Relaxed structures: CsLi3Ta4O12

In CsLi3Ta4O12, every O atom was replaced by S or Se. Each began in the structure of CsLi3Ta4O12, and the atoms and the lattice relaxed within its symmetry.

CsLi3Ta4O12 (Im-3), relaxed in r2SCAN (VASP):
{"group": "Im-3", "cell": {"a": 7.739}, "sites": [["Cs", "2a", 0, 0, 0], ["Li", "6b", 0, 0, 0.5], ["O", "24g", 0, 0.3, 0.2039], ["Ta", "8c", 0.25, 0.25, 0.25]]}

CsLi3Ta4O12 (Im-3), relaxed in N12 (VASP):
{"group": "Im-3", "cell": {"a": 7.688}, "sites": [["Cs", "2a", 0, 0, 0], ["Li", "6b", 0, 0, 0.5], ["O", "24g", 0, 0.2987, 0.2049], ["Ta", "8c", 0.25, 0.25, 0.25]]}

CsLi3Ta4S12 (Im-3), unstable to distortion according to a learned potential, relaxed in PBEsol (VASP):
{"group": "Im-3", "cell": {"a": 9.188}, "sites": [["Cs", "2a", 0, 0, 0], ["Li", "6b", 0, 0, 0.5], ["S", "24g", 0, 0.3094, 0.1885], ["Ta", "8c", 0.25, 0.25, 0.25]]}

CsLi3Ta4S12 (Im-3), unstable to distortion according to a learned potential, relaxed in N12 (VASP):
{"group": "Im-3", "cell": {"a": 9.152}, "sites": [["Cs", "2a", 0, 0, 0], ["Li", "6b", 0, 0, 0.5], ["S", "24g", 0, 0.3085, 0.19], ["Ta", "8c", 0.25, 0.25, 0.25]]}

CsLi3Ta4Se12 (Im-3), unstable to distortion according to a learned potential, relaxed in PBEsol (VASP):
{"group": "Im-3", "cell": {"a": 9.615}, "sites": [["Cs", "2a", 0, 0, 0], ["Li", "6b", 0, 0, 0.5], ["Se", "24g", 0, 0.3108, 0.1861], ["Ta", "8c", 0.25, 0.25, 0.25]]}

CsLi3Ta4Se12 (Im-3), unstable to distortion according to a learned potential, relaxed in N12 (VASP):
{"group": "Im-3", "cell": {"a": 9.597}, "sites": [["Cs", "2a", 0, 0, 0], ["Li", "6b", 0, 0, 0.5], ["Se", "24g", 0, 0.3105, 0.1878], ["Ta", "8c", 0.25, 0.25, 0.25]]}
